Computed properties of La2AgMg (Amm2)

La2AgMg was derived from Sr2AgZn (Amm2) by replacing Zn by Mg, then replacing Sr by La.

The geometry is from PBEsol (our DFT code, 420 eV cutoff) under symmetry constraints. Values from the hybrid HSE06 (our DFT code), r2SCAN (our DFT code) and MS-PBEl (VASP) follow a separate relaxation.

Computing times, on virtual CPUs of a shared AMD EPYC server
Method | k-points | One run
PBEsol (our DFT code) | 9×9×9 | 44 s on 1 CPU
r2SCAN (our DFT code) | 9×9×9 | 59 s on 1 CPU
MS-PBEl (VASP) | 9×9×9 | not given
HSE06 (our DFT code) | 7×7×7 | 56 s on 4 CPUs
One run is the wall time to compute the 4-atom cell from scratch, at fixed geometry with those k-points, plus any analysis of its bands, orbitals and charges, which differs between methods.

The cell's proportions changed by 42% as it relaxed. The Fermi velocity is from interpolated bands, which at times puts it 10 to 20% too low. HSE06 tends to make a metal's bands too wide and its moments too large, so a GGA is often nearer to measurement. MS-PBEl is a meta-GGA “made simple”, meant for molecules on metals. The density of states is a broadened average over interpolated bands, and can be 20% or more from the value at the Fermi level itself.

{"space_group": "Amm2 (No. 38)", "abc_angstrom": [4.924, 3.493, 12.744], "angles": [90, 90, 90], "sites": [["Mg", "2b", 0.5, 0, 0.5832], ["La", "2a", 0, 0, 0.9769], ["La", "2b", 0.5, 0, 0.3054], ["Ag", "2a", 0, 0, 0.7048]]}

Property | PBEsol | HSE06 | r2SCAN | MS-PBEl
Formation energy (eV/atom) | −0.104 | −0.140 | −0.119 | −0.141
Volume per atom (Å³) | 27.40 | 29.93 | 29.25 | 29.09
Bulk modulus (GPa) | 37 | 34 | 34 | n/a
Density of states at E_F (states/eV per atom) | 0.95 | 0.83 | 0.87 | 0.96
Shear modulus (GPa) | 16 | 16 | 14 | n/a
Debye temperature from elasticity (K) | 175 | 177 | 165 | n/a
Highest phonon at Γ (cm⁻¹) | 229 | 225 | 225 | n/a
Mean Fermi velocity (10⁵ m/s) | 3.3 | 2.9 | 3.2 | 3.1

It has no band gap in PBEsol, and the states at the Fermi level are mainly La d. It has none in HSE06 either. Local-orbital vdW-DF in the program SIESTA disagrees on the density of states at E_F, giving 1.31 states/eV per atom. The machine-learned potential SevenNet-l3i5 has no result, as it relaxes the crystal to another structure.

At 0 K, PBEsol finds no imaginary vibration at the zone centre.